Relaxed structures from a DFT study of interstitial Al in HfO2 (Pca21)

They can include metastable forms and reference structures, such as a clean host or a free molecule. Learned potentials proposed many of the starting structures, and made any amorphous part.

A periodic cell (AlHf32O64, charge +2, net moment 1 μB), relaxed in HSE06:
97
Lattice="10.4923 0 0 5.2462 -10.0601 0 5.2462 0 -10.1175" pbc="T T T"
Hf 18.56 -6.289 -10.1
Hf 13.344 -6.23 -10.109
Hf 13.34 -1.188 -10.085
O 11.921 -5.202 -8.857
O 9.271 -4.894 -8.869
O 14.536 -4.816 -8.866
O 6.771 -0.188 -8.851
O 14.569 -9.873 -8.848
O 20.004 -9.889 -8.827
O 17.185 -5.283 -8.835
O 11.875 -0.237 -8.838
O 16.279 -7.794 -8.438
O 5.998 -2.935 -8.364
O 8.604 -2.251 -8.388
O 11.143 -7.838 -8.35
O 13.747 -7.149 -8.274
O 11.183 -2.883 -8.293
O 13.863 -2.172 -8.311
O 8.603 -7.442 -8.237
Hf 15.526 -6.125 -7.584
Hf 10.402 -6.02 -7.617
Hf 7.708 -3.893 -7.611
Hf 12.952 -3.823 -7.597
Hf 5.126 -1.345 -7.567
Hf 12.936 -8.87 -7.532
Hf 17.684 -8.835 -7.497
Hf 10.22 -1.231 -7.548
Al 9.848 -8.709 -7.413
O 11.136 -9.725 -6.552
O 8.695 -9.903 -6.531
O 6.477 -5.175 -6.314
O 11.741 -5.194 -6.306
O 9.127 -4.885 -6.33
O 14.344 -4.784 -6.308
O 8.73 -0.021 -6.315
O 11.325 -0.028 -6.271
O 9.755 -7.407 -6.099
O 14.996 -7.214 -5.853
O 7.08 -2.725 -5.937
O 12.389 -2.785 -5.834
O 4.552 -2.141 -5.771
O 7.036 -7.797 -5.717
O 12.437 -7.836 -5.678
O 9.76 -2.262 -5.744
Hf 8.098 -6.201 -5.057
Hf 13.292 -1.159 -5.06
Hf 13.333 -6.176 -5.032
Hf 5.444 -3.852 -5.049
Hf 10.723 -3.867 -5.007
Hf 15.817 -8.761 -4.856
Hf 8.074 -1.323 -4.889
Hf 10.723 -8.535 -4.67
O 9.34 -9.905 -3.859
O 6.716 -0.117 -3.862
O 6.716 -5.252 -3.793
O 14.61 -4.852 -3.768
O 9.271 -4.799 -3.79
O 11.965 -0.166 -3.802
O 14.591 -9.962 -3.732
O 12.012 -5.18 -3.747
O 8.78 -7.351 -3.444
O 13.974 -7.302 -3.325
O 6.102 -2.815 -3.338
O 3.416 -2.195 -3.302
O 11.287 -2.875 -3.247
O 6.058 -7.886 -3.147
O 8.669 -2.218 -3.148
O 11.346 -7.944 -2.85
Hf 7.801 -8.923 -2.557
Hf 5.147 -1.182 -2.585
Hf 13.081 -8.948 -2.452
Hf 5.127 -6.193 -2.482
Hf 10.399 -6.167 -2.548
Hf 7.753 -3.907 -2.484
Hf 13.052 -3.847 -2.484
Hf 10.424 -1.237 -2.48
O 9.179 -9.893 -1.307
O 6.52 -5.22 -1.251
O 9.162 -4.863 -1.273
O 6.569 -0.278 -1.293
O 1.339 -0.236 -1.29
O 14.454 -9.91 -1.214
O 11.811 -5.28 -1.245
O 3.9 -4.889 -1.244
O 9.789 -7.222 -0.754
O 4.583 -2.205 -0.809
O 7.241 -7.91 -0.74
O 4.58 -7.242 -0.727
O 1.96 -2.871 -0.73
O 7.217 -2.88 -0.674
O 9.847 -2.198 -0.687
O 12.525 -8.017 -0.593
Hf 5.531 -8.936 -0.103
Hf 10.676 -8.923 -0.092
Hf 10.728 -3.907 -0.033
Hf 5.45 -3.834 -0.005
Hf 2.859 -1.174 -0.004

A periodic cell (AlHf32O64, charge +1), relaxed in HSE06:
97
Lattice="10.4923 0 0 5.2462 -10.0601 0 5.2462 0 -10.1175" pbc="T T T"
Hf 13.296 -6.23 -10.085
Hf 15.943 -3.872 -10.107
Hf 8.048 -1.168 -10.115
Hf 13.308 -1.188 -10.113
O 14.505 -9.897 -8.874
O 11.956 -5.114 -8.861
O 9.254 -4.811 -8.891
O 6.637 -0.152 -8.889
O 11.839 -0.241 -8.874
O 19.818 -9.692 -8.803
O 17.159 -5.258 -8.839
O 14.537 -4.821 -8.844
O 11.173 -7.642 -8.511
O 16.356 -7.879 -8.347
O 13.767 -7.202 -8.275
O 5.97 -2.864 -8.29
O 11.194 -2.873 -8.281
O 8.553 -2.178 -8.297
O 13.851 -2.074 -8.292
O 8.636 -7.302 -8.168
Hf 17.873 -8.917 -7.577
Hf 15.522 -6.182 -7.567
Hf 10.414 -5.896 -7.619
Hf 7.67 -3.857 -7.568
Hf 13.01 -3.771 -7.574
Hf 10.264 -1.194 -7.593
Hf 12.841 -8.918 -7.482
Al 9.97 -8.49 -7.484
Hf 5.167 -1.129 -7.535
O 9.01 -9.809 -6.363
O 14.349 -9.875 -6.306
O 6.476 -5.258 -6.332
O 11.769 -5.178 -6.301
O 9.134 -4.838 -6.334
O 14.355 -4.819 -6.316
O 11.649 -0.204 -6.316
O 6.637 -0.496 -6.183
O 9.875 -7.289 -5.988
O 7.11 -7.901 -5.766
O 15.05 -7.185 -5.762
O 12.439 -2.845 -5.763
O 4.57 -2.16 -5.764
O 9.821 -2.2 -5.77
O 12.489 -7.931 -5.693
O 7.24 -2.987 -5.699
Hf 10.816 -9.012 -5.054
Hf 8.07 -6.233 -5.102
Hf 15.86 -8.896 -5.013
Hf 13.328 -6.203 -5.029
Hf 5.453 -3.867 -5.047
Hf 10.707 -3.847 -5.009
Hf 8.12 -1.25 -5.002
Hf 13.31 -1.177 -5.048
O 9.325 -9.913 -3.824
O 6.693 -5.279 -3.806
O 11.935 -5.229 -3.776
O 9.309 -4.884 -3.811
O 14.556 -4.858 -3.788
O 11.926 -0.203 -3.816
O 14.549 -9.917 -3.748
O 6.715 -0.225 -3.729
O 8.638 -7.249 -3.356
O 3.352 -2.187 -3.25
O 5.959 -7.933 -3.207
O 11.248 -7.898 -3.236
O 13.86 -7.221 -3.249
O 5.978 -2.904 -3.223
O 11.234 -2.883 -3.227
O 8.632 -2.234 -3.188
Hf 7.75 -8.904 -2.592
Hf 12.963 -8.885 -2.492
Hf 5.103 -6.215 -2.529
Hf 10.349 -6.229 -2.528
Hf 7.728 -3.915 -2.531
Hf 12.988 -3.87 -2.51
Hf 5.11 -1.199 -2.535
Hf 10.354 -1.215 -2.504
O 9.104 -9.878 -1.297
O 11.745 -5.257 -1.251
O 6.48 -5.227 -1.254
O 3.864 -4.858 -1.263
O 9.11 -4.859 -1.257
O 1.277 -0.225 -1.305
O 6.481 -0.204 -1.254
O 14.374 -9.887 -1.238
O 7.192 -7.887 -0.794
O 4.512 -7.218 -0.753
O 12.411 -7.919 -0.671
O 9.775 -7.218 -0.742
O 1.942 -2.883 -0.706
O 7.193 -2.849 -0.716
O 4.553 -2.16 -0.719
O 9.822 -2.165 -0.674
Hf 5.477 -8.887 -0.157
Hf 10.61 -8.93 -0.043
Hf 13.287 -6.219 -0.007
Hf 5.449 -3.823 -0.029

A periodic cell (AlHf32O64, net moment 1 μB), relaxed in HSE06:
97
Lattice="10.4923 0 0 5.2462 -10.0601 0 5.2462 0 -10.1175" pbc="T T T"
Hf 13.3 -6.225 -10.092
Hf 18.514 -6.249 -10.095
Hf 15.949 -3.852 -10.103
Hf 13.321 -1.154 -10.091
O 14.523 -9.872 -8.886
O 19.898 -9.764 -8.87
O 11.957 -5.122 -8.854
O 9.269 -4.813 -8.877
O 6.674 -0.153 -8.888
O 17.18 -5.194 -8.842
O 14.542 -4.819 -8.844
O 11.84 -0.198 -8.844
O 11.146 -7.668 -8.509
O 16.418 -7.728 -8.514
O 13.761 -7.197 -8.278
O 5.984 -2.851 -8.287
O 11.202 -2.865 -8.267
O 8.575 -2.171 -8.303
O 13.851 -2.088 -8.288
O 8.599 -7.308 -8.202
Hf 15.519 -6.176 -7.573
Hf 10.411 -5.927 -7.616
Hf 7.69 -3.845 -7.568
Hf 13.006 -3.773 -7.571
Hf 10.276 -1.162 -7.586
Hf 12.831 -8.915 -7.494
Al 9.873 -8.522 -7.535
Hf 5.172 -1.124 -7.544
Hf 17.723 -8.868 -7.438
O 8.998 -9.832 -6.386
O 14.337 -9.902 -6.318
O 6.485 -5.274 -6.33
O 11.766 -5.209 -6.3
O 9.144 -4.844 -6.328
O 14.359 -4.812 -6.313
O 6.637 -0.498 -6.191
O 11.713 -0.362 -6.232
O 9.849 -7.312 -6.015
O 15.041 -7.177 -5.775
O 4.577 -2.166 -5.757
O 9.811 -2.222 -5.77
O 12.476 -7.937 -5.704
O 7.237 -2.999 -5.693
O 12.467 -2.905 -5.728
O 7.15 -7.906 -5.628
Hf 10.794 -9.018 -5.088
Hf 15.871 -8.917 -5.057
Hf 8.08 -6.201 -5.07
Hf 13.331 -6.209 -5.035
Hf 5.45 -3.872 -5.045
Hf 10.718 -3.852 -5.011
Hf 8.118 -1.259 -5.005
Hf 13.309 -1.191 -5.047
O 9.31 -9.91 -3.838
O 14.533 -9.928 -3.776
O 6.694 -5.269 -3.79
O 11.939 -5.234 -3.769
O 9.315 -4.879 -3.802
O 14.556 -4.86 -3.781
O 11.92 -0.209 -3.788
O 6.693 -0.238 -3.743
O 11.237 -7.897 -3.272
O 8.64 -7.229 -3.331
O 13.859 -7.224 -3.263
O 5.943 -7.936 -3.179
O 5.974 -2.901 -3.217
O 11.229 -2.884 -3.222
O 3.355 -2.192 -3.225
O 8.628 -2.232 -3.184
Hf 7.74 -8.893 -2.6
Hf 12.957 -8.893 -2.534
Hf 5.093 -6.224 -2.516
Hf 10.359 -6.234 -2.524
Hf 7.723 -3.899 -2.508
Hf 12.986 -3.876 -2.498
Hf 5.105 -1.189 -2.54
Hf 10.355 -1.201 -2.515
O 9.11 -9.873 -1.31
O 14.371 -9.876 -1.27
O 9.107 -4.849 -1.251
O 1.283 -0.227 -1.3
O 6.494 -0.208 -1.252
O 6.472 -5.22 -1.244
O 11.729 -5.244 -1.24
O 3.848 -4.865 -1.245
O 7.201 -7.883 -0.788
O 12.413 -7.901 -0.761
O 9.765 -7.217 -0.762
O 4.512 -7.213 -0.742
O 1.946 -2.869 -0.705
O 7.201 -2.841 -0.694
O 4.565 -2.156 -0.715
O 9.821 -2.149 -0.676
Hf 5.48 -8.892 -0.17
Hf 10.634 -8.911 -0.055
Hf 5.449 -3.818 -0.011
Hf 2.818 -1.154 -0.002

A periodic cell (AlHf32O64, charge -1), relaxed in HSE06:
97
Lattice="10.4923 0 0 5.2462 -10.0601 0 5.2462 0 -10.1175" pbc="T T T"
Al 13.784 -8.534 -10.075
Hf 10.593 -3.784 -10.097
Hf 15.916 -3.83 -10.091
Hf 7.975 -1.118 -10.076
Hf 10.827 -8.936 -10.013
Hf 16.485 -8.745 -9.978
Hf 18.603 -6.369 -9.982
O 19.812 -9.916 -8.861
O 14.641 -9.819 -8.945
O 17.119 -5.311 -8.855
O 11.862 -5.193 -8.811
O 9.269 -4.821 -8.828
O 14.47 -4.829 -8.844
O 11.919 -0.317 -8.801
O 6.51 -0.499 -8.728
O 13.767 -7.298 -8.53
O 11.167 -2.884 -8.269
O 8.571 -2.164 -8.284
O 13.82 -2.21 -8.313
O 11.142 -7.931 -8.226
O 5.909 -3.004 -8.211
O 8.595 -7.08 -8.092
O 16.383 -7.942 -8.036
Hf 12.851 -9.006 -7.633
Hf 18.245 -8.868 -7.628
Hf 15.542 -6.188 -7.577
Hf 7.696 -3.891 -7.583
Hf 10.339 -1.156 -7.603
Hf 10.34 -6.174 -7.52
Hf 12.915 -3.826 -7.536
Hf 5.025 -1.256 -7.541
O 14.338 -9.891 -6.39
O 9.114 -9.914 -6.334
O 6.459 -5.261 -6.308
O 11.712 -5.2 -6.267
O 14.319 -4.853 -6.318
O 9.097 -4.817 -6.283
O 6.473 -0.242 -6.295
O 11.73 -0.199 -6.336
O 12.41 -7.884 -5.833
O 14.999 -7.188 -5.813
O 12.41 -2.859 -5.754
O 9.805 -2.167 -5.758
O 9.813 -7.181 -5.741
O 7.175 -2.9 -5.747
O 4.52 -2.219 -5.714
O 7.22 -7.93 -5.648
Hf 10.671 -8.897 -5.111
Hf 15.908 -8.871 -5.147
Hf 8.051 -1.188 -5.093
Hf 13.282 -1.176 -5.055
Hf 8.079 -6.21 -5.021
Hf 13.275 -6.223 -5.043
Hf 5.426 -3.888 -5.026
Hf 10.652 -3.848 -4.996
O 14.517 -9.865 -3.869
O 9.259 -9.862 -3.821
O 6.675 -5.211 -3.756
O 14.537 -4.84 -3.767
O 6.639 -0.22 -3.806
O 11.851 -0.213 -3.844
O 11.93 -5.233 -3.744
O 9.322 -4.863 -3.745
O 11.2 -7.906 -3.389
O 5.915 -7.879 -3.292
O 13.871 -7.221 -3.31
O 8.574 -2.159 -3.263
O 8.631 -7.193 -3.232
O 5.934 -2.83 -3.22
O 11.203 -2.841 -3.23
O 3.316 -2.139 -3.205
Hf 7.649 -8.87 -2.713
Hf 12.964 -8.904 -2.634
Hf 10.424 -6.283 -2.469
Hf 5.053 -6.215 -2.485
Hf 12.933 -3.855 -2.464
Hf 7.692 -3.811 -2.526
Hf 5.052 -1.136 -2.507
Hf 10.313 -1.137 -2.547
O 14.323 -9.857 -1.332
O 8.944 -9.767 -1.313
O 11.626 -5.098 -1.258
O 9.078 -4.813 -1.269
O 1.205 -0.157 -1.306
O 6.53 -0.132 -1.261
O 12.273 -7.55 -1.174
O 6.403 -5.124 -1.246
O 3.811 -4.872 -1.231
O 7.236 -7.669 -0.914
O 4.595 -7.246 -0.654
O 1.902 -2.825 -0.677
O 7.161 -2.839 -0.69
O 9.796 -2.158 -0.734
O 4.525 -2.095 -0.715
O 9.768 -7.289 -0.579
Hf 7.962 -5.931 -0.014
Hf 8.098 -1.131 -0.014

A periodic cell (AlHf32O64, charge +2, net moment 1 μB), relaxed in HSE06:
97
Lattice="10.4923 0 0 5.2462 -10.0601 0 5.2462 0 -10.1175" pbc="T T T"
Hf 18.54 -6.299 -10.069
Hf 13.329 -6.215 -10.101
Hf 13.327 -1.164 -10.089
O 11.924 -5.204 -8.853
O 9.279 -4.874 -8.857
O 14.543 -4.818 -8.857
O 6.788 -0.159 -8.86
O 14.574 -9.851 -8.845
O 20.013 -9.893 -8.843
O 17.201 -5.221 -8.828
O 11.85 -0.216 -8.847
O 16.385 -7.698 -8.561
O 6.001 -2.905 -8.355
O 8.602 -2.225 -8.376
O 11.145 -7.837 -8.335
O 13.774 -7.158 -8.279
O 11.191 -2.89 -8.288
O 13.839 -2.158 -8.306
O 8.603 -7.409 -8.194
Hf 15.543 -6.137 -7.578
Hf 10.399 -6.017 -7.61
Hf 7.723 -3.873 -7.595
Hf 12.961 -3.834 -7.583
Hf 5.104 -1.337 -7.569
Hf 10.247 -1.231 -7.574
Hf 12.969 -8.865 -7.54
Al 9.797 -8.681 -7.451
Hf 17.598 -8.849 -7.42
O 11.185 -9.751 -6.577
O 8.759 -9.853 -6.496
O 14.111 -10.02 -6.294
O 6.484 -5.184 -6.305
O 11.743 -5.219 -6.303
O 9.119 -4.89 -6.319
O 14.356 -4.782 -6.308
O 11.542 -0.317 -6.191
O 9.831 -7.378 -6.03
O 7.076 -2.721 -5.911
O 15.029 -7.159 -5.804
O 12.432 -2.874 -5.781
O 9.756 -2.286 -5.78
O 4.546 -2.129 -5.769
O 12.465 -7.868 -5.675
O 7.121 -7.86 -5.612
Hf 13.253 -1.161 -5.079
Hf 15.85 -8.853 -4.996
Hf 8.059 -6.19 -5.044
Hf 13.351 -6.192 -5.028
Hf 10.731 -3.868 -5.009
Hf 5.427 -3.849 -5.043
Hf 8.123 -1.319 -4.912
Hf 10.71 -8.727 -4.777
O 6.704 -0.163 -3.891
O 9.317 -9.923 -3.844
O 6.715 -5.235 -3.784
O 11.953 -5.237 -3.759
O 9.309 -4.867 -3.787
O 14.592 -4.848 -3.761
O 11.957 -0.183 -3.762
O 14.579 -9.955 -3.743
O 8.803 -7.32 -3.434
O 13.933 -7.256 -3.275
O 6.068 -2.837 -3.304
O 3.388 -2.21 -3.275
O 6.022 -7.891 -3.171
O 11.263 -2.885 -3.242
O 8.674 -2.239 -3.188
O 11.34 -7.857 -3.092
Hf 7.764 -8.887 -2.571
Hf 5.106 -1.212 -2.562
Hf 13.063 -8.927 -2.508
Hf 5.111 -6.22 -2.481
Hf 10.375 -6.159 -2.478
Hf 7.735 -3.892 -2.479
Hf 13.023 -3.87 -2.494
Hf 10.422 -1.213 -2.486
O 9.154 -9.879 -1.307
O 9.142 -4.851 -1.258
O 1.321 -0.222 -1.28
O 6.545 -0.243 -1.32
O 14.426 -9.885 -1.233
O 11.772 -5.262 -1.225
O 6.507 -5.213 -1.247
O 3.868 -4.888 -1.229
O 9.776 -7.222 -0.78
O 4.583 -2.189 -0.775
O 12.488 -7.967 -0.717
O 7.229 -7.887 -0.748
O 4.576 -7.221 -0.687
O 1.951 -2.857 -0.738
O 7.206 -2.859 -0.687
O 9.829 -2.175 -0.687
Hf 5.524 -8.926 -0.104
Hf 10.68 -8.921 -0.092
Hf 10.725 -3.872 -0.013
Hf 5.437 -3.843 -0.004
Hf 2.845 -1.161 -0.01

A periodic cell (AlHf32O64, charge +3), relaxed in DD-RSH-CAM:
97
Lattice="10.4923 0 0 5.2462 -10.0601 0 5.2462 0 -10.1175" pbc="T T T"
Hf 18.554 -6.282 -10.08
Hf 13.323 -6.22 -10.087
Hf 10.685 -3.835 -10.102
Hf 8.083 -1.177 -10.11
Hf 13.322 -1.186 -10.091
O 9.284 -4.905 -8.852
O 14.542 -4.824 -8.854
O 6.767 -0.169 -8.857
O 11.876 -0.219 -8.855
O 14.567 -9.882 -8.836
O 19.996 -9.873 -8.805
O 17.195 -5.26 -8.824
O 11.926 -5.193 -8.84
O 16.317 -7.784 -8.45
O 6.01 -2.916 -8.37
O 8.608 -2.256 -8.391
O 11.143 -7.838 -8.333
O 13.764 -7.164 -8.297
O 11.199 -2.871 -8.304
O 13.864 -2.168 -8.326
O 8.625 -7.451 -8.199
Hf 15.534 -6.133 -7.576
Hf 10.413 -6.018 -7.591
Hf 7.713 -3.886 -7.588
Hf 12.957 -3.816 -7.576
Hf 5.117 -1.346 -7.581
Hf 12.952 -8.866 -7.529
Hf 17.696 -8.851 -7.493
Hf 10.222 -1.236 -7.55
Al 9.854 -8.69 -7.413
O 11.145 -9.737 -6.569
O 8.727 -9.853 -6.482
O 6.457 -5.161 -6.302
O 11.732 -5.17 -6.292
O 9.102 -4.91 -6.316
O 14.337 -4.805 -6.299
O 8.746 -0.016 -6.306
O 11.345 -0.038 -6.272
O 9.82 -7.396 -6.037
O 14.99 -7.24 -5.873
O 7.069 -2.72 -5.928
O 12.385 -2.777 -5.831
O 9.75 -2.278 -5.773
O 4.538 -2.142 -5.793
O 12.425 -7.832 -5.698
O 17.517 -7.791 -5.737
Hf 8.052 -6.204 -5.052
Hf 13.35 -6.2 -5.026
Hf 10.722 -3.851 -4.994
Hf 5.43 -3.84 -5.037
Hf 13.29 -1.166 -5.044
Hf 15.822 -8.769 -4.853
Hf 8.097 -1.335 -4.896
Hf 10.719 -8.7 -4.737
O 6.734 -0.126 -3.868
O 9.357 -9.945 -3.821
O 6.734 -5.229 -3.781
O 11.981 -5.221 -3.76
O 9.328 -4.89 -3.785
O 14.611 -4.871 -3.758
O 11.987 -0.145 -3.791
O 14.603 -9.976 -3.719
O 8.856 -7.373 -3.494
O 14.028 -7.33 -3.351
O 11.3 -2.869 -3.259
O 6.106 -2.814 -3.334
O 3.421 -2.227 -3.311
O 6.099 -7.852 -3.177
O 8.705 -2.262 -3.187
O 11.396 -7.82 -3.083
Hf 7.806 -8.898 -2.54
Hf 13.073 -8.922 -2.47
Hf 5.131 -6.197 -2.465
Hf 10.385 -6.158 -2.468
Hf 7.75 -3.896 -2.475
Hf 13.035 -3.864 -2.489
Hf 5.134 -1.225 -2.54
Hf 10.43 -1.238 -2.467
O 9.158 -9.902 -1.287
O 9.142 -4.869 -1.257
O 1.321 -0.21 -1.289
O 6.538 -0.226 -1.309
O 14.426 -9.906 -1.211
O 11.779 -5.257 -1.229
O 6.503 -5.201 -1.237
O 3.869 -4.905 -1.234
O 9.769 -7.241 -0.788
O 1.938 -2.855 -0.754
O 4.562 -2.215 -0.796
O 12.468 -7.959 -0.676
O 7.218 -7.885 -0.749
O 4.557 -7.25 -0.728
O 7.191 -2.853 -0.708
O 9.827 -2.193 -0.693
Hf 5.518 -8.931 -0.093
Hf 10.659 -8.934 -0.067
Hf 10.72 -3.883 -0.009

A periodic cell (AlHf32O64, charge +2, net moment 1 μB), relaxed in DD-RSH-CAM:
97
Lattice="10.4923 0 0 5.2462 -10.0601 0 5.2462 0 -10.1175" pbc="T T T"
Hf 18.557 -6.29 -10.091
Hf 13.341 -6.23 -10.102
Hf 10.693 -3.833 -10.113
Hf 13.334 -1.19 -10.081
O 9.281 -4.91 -8.86
O 14.543 -4.829 -8.861
O 6.78 -0.175 -8.858
O 14.577 -9.888 -8.85
O 20.017 -9.896 -8.823
O 17.192 -5.271 -8.83
O 11.925 -5.196 -8.848
O 11.883 -0.223 -8.84
O 16.288 -7.789 -8.441
O 6.009 -2.926 -8.372
O 8.614 -2.261 -8.398
O 11.134 -7.845 -8.345
O 13.75 -7.159 -8.284
O 11.193 -2.874 -8.301
O 13.872 -2.18 -8.322
O 8.607 -7.462 -8.245
Hf 15.526 -6.131 -7.575
Hf 10.406 -6.027 -7.603
Hf 7.709 -3.889 -7.601
Hf 12.952 -3.819 -7.586
Hf 5.126 -1.348 -7.569
Hf 12.932 -8.869 -7.53
Hf 17.682 -8.834 -7.491
Hf 10.219 -1.233 -7.544
Al 9.844 -8.713 -7.417
O 11.125 -9.719 -6.566
O 8.692 -9.904 -6.537
O 6.467 -5.161 -6.31
O 11.734 -5.178 -6.302
O 9.119 -4.902 -6.326
O 14.336 -4.797 -6.303
O 8.715 -0.035 -6.323
O 11.311 -0.013 -6.275
O 9.749 -7.425 -6.108
O 14.985 -7.224 -5.858
O 7.071 -2.716 -5.941
O 12.382 -2.773 -5.84
O 9.751 -2.272 -5.754
O 4.543 -2.149 -5.785
O 7.026 -7.783 -5.724
O 12.428 -7.829 -5.69
Hf 13.3 -1.16 -5.051
Hf 8.095 -6.202 -5.044
Hf 13.331 -6.18 -5.023
Hf 10.722 -3.861 -4.996
Hf 5.442 -3.848 -5.04
Hf 8.074 -1.325 -4.885
Hf 15.82 -8.755 -4.848
Hf 10.724 -8.542 -4.678
O 9.349 -9.912 -3.851
O 6.727 -0.112 -3.859
O 6.725 -5.238 -3.788
O 14.619 -4.863 -3.764
O 9.28 -4.808 -3.782
O 11.977 -0.151 -3.803
O 14.598 -9.968 -3.732
O 12.021 -5.167 -3.743
O 8.791 -7.362 -3.453
O 13.989 -7.312 -3.336
O 11.3 -2.861 -3.255
O 6.115 -2.804 -3.347
O 3.43 -2.204 -3.311
O 6.071 -7.873 -3.155
O 8.683 -2.227 -3.159
O 11.355 -7.94 -2.866
Hf 5.151 -1.185 -2.575
Hf 7.805 -8.918 -2.549
Hf 5.131 -6.194 -2.473
Hf 10.405 -6.172 -2.543
Hf 7.759 -3.901 -2.478
Hf 13.056 -3.844 -2.476
Hf 10.426 -1.238 -2.474
Hf 13.081 -8.943 -2.447
O 9.174 -9.902 -1.303
O 9.156 -4.872 -1.269
O 6.563 -0.264 -1.291
O 1.332 -0.223 -1.291
O 14.448 -9.918 -1.21
O 11.802 -5.268 -1.24
O 6.513 -5.207 -1.248
O 3.892 -4.899 -1.24
O 9.777 -7.232 -0.764
O 4.573 -2.216 -0.817
O 7.228 -7.9 -0.745
O 4.569 -7.25 -0.737
O 1.948 -2.861 -0.741
O 7.207 -2.872 -0.683
O 9.837 -2.206 -0.697
O 12.513 -8.005 -0.604
Hf 5.525 -8.934 -0.099
Hf 10.672 -8.922 -0.086
Hf 10.724 -3.904 -0.025
Hf 2.856 -1.176 0

A periodic cell (AlHf32O64, charge +1), relaxed in DD-RSH-CAM:
97
Lattice="10.4923 0 0 5.2462 -10.0601 0 5.2462 0 -10.1175" pbc="T T T"
Hf 13.292 -6.231 -10.079
Hf 15.94 -3.87 -10.1
Hf 8.048 -1.171 -10.111
Hf 13.306 -1.19 -10.107
O 14.517 -9.913 -8.876
O 11.958 -5.111 -8.854
O 9.265 -4.827 -8.887
O 11.847 -0.23 -8.871
O 6.648 -0.147 -8.887
O 19.831 -9.699 -8.797
O 17.167 -5.247 -8.839
O 14.543 -4.833 -8.841
O 11.164 -7.649 -8.504
O 16.364 -7.874 -8.353
O 13.771 -7.21 -8.285
O 5.981 -2.856 -8.299
O 11.204 -2.865 -8.292
O 8.565 -2.189 -8.308
O 13.861 -2.084 -8.302
O 8.642 -7.32 -8.177
Hf 17.872 -8.916 -7.569
Hf 15.523 -6.186 -7.56
Hf 10.416 -5.904 -7.61
Hf 7.673 -3.856 -7.563
Hf 13.011 -3.769 -7.567
Hf 10.267 -1.199 -7.586
Hf 12.845 -8.92 -7.475
Al 9.965 -8.493 -7.486
Hf 5.172 -1.129 -7.529
O 9.007 -9.812 -6.366
O 14.344 -9.886 -6.303
O 6.467 -5.247 -6.33
O 11.759 -5.165 -6.298
O 9.126 -4.852 -6.333
O 14.347 -4.83 -6.314
O 11.639 -0.19 -6.314
O 6.635 -0.49 -6.172
O 9.867 -7.3 -6.003
O 17.591 -7.889 -5.775
O 15.039 -7.193 -5.769
O 12.431 -2.833 -5.773
O 4.563 -2.166 -5.775
O 9.809 -2.208 -5.778
O 12.483 -7.924 -5.7
O 7.231 -2.98 -5.71
Hf 8.065 -6.233 -5.094
Hf 10.816 -9.006 -5.047
Hf 15.857 -8.893 -5.005
Hf 13.326 -6.204 -5.021
Hf 5.451 -3.864 -5.042
Hf 10.705 -3.842 -5.002
Hf 8.116 -1.25 -4.998
Hf 13.312 -1.176 -5.042
O 9.333 -9.923 -3.822
O 6.702 -5.266 -3.803
O 11.943 -5.214 -3.774
O 9.317 -4.893 -3.809
O 14.566 -4.868 -3.785
O 11.937 -0.19 -3.814
O 14.558 -9.928 -3.746
O 6.722 -0.211 -3.725
O 8.646 -7.256 -3.364
O 13.871 -7.23 -3.258
O 3.363 -2.195 -3.261
O 5.969 -7.923 -3.217
O 11.259 -7.886 -3.243
O 5.988 -2.893 -3.235
O 11.245 -2.871 -3.237
O 8.642 -2.242 -3.199
Hf 7.752 -8.899 -2.583
Hf 12.966 -8.882 -2.486
Hf 5.105 -6.216 -2.522
Hf 10.351 -6.23 -2.521
Hf 7.731 -3.91 -2.523
Hf 12.99 -3.866 -2.503
Hf 5.114 -1.199 -2.53
Hf 10.356 -1.217 -2.498
O 9.098 -9.887 -1.294
O 6.471 -5.214 -1.251
O 3.855 -4.869 -1.26
O 9.102 -4.869 -1.255
O 1.269 -0.213 -1.302
O 6.474 -0.192 -1.252
O 14.369 -9.896 -1.234
O 11.737 -5.246 -1.248
O 7.179 -7.879 -0.798
O 4.503 -7.227 -0.762
O 9.763 -7.228 -0.751
O 12.401 -7.908 -0.682
O 1.932 -2.874 -0.717
O 7.183 -2.841 -0.724
O 4.545 -2.171 -0.731
O 9.812 -2.174 -0.684
Hf 5.473 -8.886 -0.149
Hf 10.608 -8.928 -0.037
Hf 13.285 -6.221 -0.002
Hf 5.446 -3.821 -0.021
